Relaxed structures: W4IrCuAl10

One point defect at a time was put into W4IrCuAl10: Ir-on-W antisite (site 1 of 3); Cu-on-W antisite (site 2 of 3). The perfect cell has 32 atoms. Its lattice was held, and the atoms relaxed.

W4IrCuAl10 (P4/mmm), relaxed in r2SCAN (VASP):
{"group": "P4/mmm", "cell": {"a": 5.345, "c": 8.225}, "sites": [["Al", "2f", 0, 0.5, 0], ["Al", "8r", 0.2509, 0.2509, 0.2574], ["Cu", "1d", 0.5, 0.5, 0.5], ["Ir", "1b", 0, 0, 0.5], ["W", "1a", 0, 0, 0], ["W", "1c", 0.5, 0.5, 0], ["W", "2e", 0, 0.5, 0.5]]}

W4IrCuAl10 (P4/mmm), relaxed in PBEsol (VASP):
{"group": "P4/mmm", "cell": {"a": 5.338, "c": 8.224}, "sites": [["Al", "2f", 0, 0.5, 0], ["Al", "8r", 0.2509, 0.2509, 0.2578], ["Cu", "1d", 0.5, 0.5, 0.5], ["Ir", "1b", 0, 0, 0.5], ["W", "1a", 0, 0, 0], ["W", "1c", 0.5, 0.5, 0], ["W", "2e", 0, 0.5, 0.5]]}

A neutral Ir-on-W antisite (site 1 of 3) in W4IrCuAl10 (P4/mmm), 32-atom cell, relaxed in r2SCAN (VASP):
{"group": "Fmm2", "cell": {"a": 10.689, "b": 16.451, "c": 10.689}, "sites": [["Al", "4a", 0, 0, 0.2554], ["Al", "4a", 0, 0, 0.7655], ["Al", "8d", 0.2402, 0, 0.9923], ["Al", "16e", 0.1249, 0.128, 0.3746], ["Al", "16e", 0.1252, 0.1274, 0.6239], ["Al", "16e", 0.1265, 0.1291, 0.1274], ["Al", "16e", 0.1273, 0.1279, 0.8725], ["Cu", "8b", 0.25, 0.25, 0.2487], ["Ir", "4a", 0, 0, 0.0254], ["Ir", "8c", 0, 0.2459, 0.0015], ["W", "4a", 0, 0, 0.5031], ["W", "8b", 0.25, 0.25, 0.4975], ["W", "8c", 0, 0.2493, 0.7523], ["W", "8d", 0.2488, 0, 0.2431]]}

A neutral Ir-on-W antisite (site 1 of 3) in W4IrCuAl10 (P4/mmm), 32-atom cell, relaxed in PBEsol (VASP):
{"group": "Fmm2", "cell": {"a": 10.675, "b": 16.448, "c": 10.675}, "sites": [["Al", "4a", 0, 0, 0.2563], ["Al", "4a", 0, 0, 0.7663], ["Al", "8d", 0.2404, 0, 0.992], ["Al", "16e", 0.1249, 0.1281, 0.3747], ["Al", "16e", 0.1249, 0.128, 0.6238], ["Al", "16e", 0.1266, 0.1293, 0.1274], ["Al", "16e", 0.1273, 0.1283, 0.8723], ["Cu", "8b", 0.25, 0.25, 0.2484], ["Ir", "4a", 0, 0, 0.0257], ["Ir", "8c", 0, 0.2454, 0.0018], ["W", "4a", 0, 0, 0.5044], ["W", "8b", 0.25, 0.25, 0.497], ["W", "8c", 0, 0.2495, 0.7528], ["W", "8d", 0.2497, 0, 0.2424]]}

A neutral Cu-on-W antisite (site 2 of 3) in W4IrCuAl10 (P4/mmm), 32-atom cell, relaxed in r2SCAN (VASP):
{"group": "Fmmm", "cell": {"a": 10.689, "b": 10.689, "c": 16.451}, "sites": [["Al", "8f", 0.25, 0.25, 0.25], ["Al", "8i", 0, 0, 0.2455], ["Al", "32p", 0.1245, 0.1247, 0.3797], ["Al", "32p", 0.1267, 0.1249, 0.12], ["Cu", "4a", 0, 0, 0], ["Cu", "8h", 0, 0.247, 0], ["Ir", "8g", 0.2404, 0, 0], ["W", "4b", 0, 0, 0.5], ["W", "8c", 0, 0.25, 0.25], ["W", "8d", 0.25, 0, 0.25], ["W", "8e", 0.25, 0.25, 0]]}

A neutral Cu-on-W antisite (site 2 of 3) in W4IrCuAl10 (P4/mmm), 32-atom cell, relaxed in PBEsol (VASP):
{"group": "Fmmm", "cell": {"a": 10.675, "b": 10.675, "c": 16.448}, "sites": [["Al", "8f", 0.25, 0.25, 0.25], ["Al", "8i", 0, 0, 0.2458], ["Al", "32p", 0.1245, 0.1246, 0.3799], ["Al", "32p", 0.1266, 0.125, 0.1197], ["Cu", "4a", 0, 0, 0], ["Cu", "8h", 0, 0.2476, 0], ["Ir", "8g", 0.2405, 0, 0], ["W", "4b", 0, 0, 0.5], ["W", "8c", 0, 0.25, 0.25], ["W", "8d", 0.25, 0, 0.25], ["W", "8e", 0.25, 0.25, 0]]}
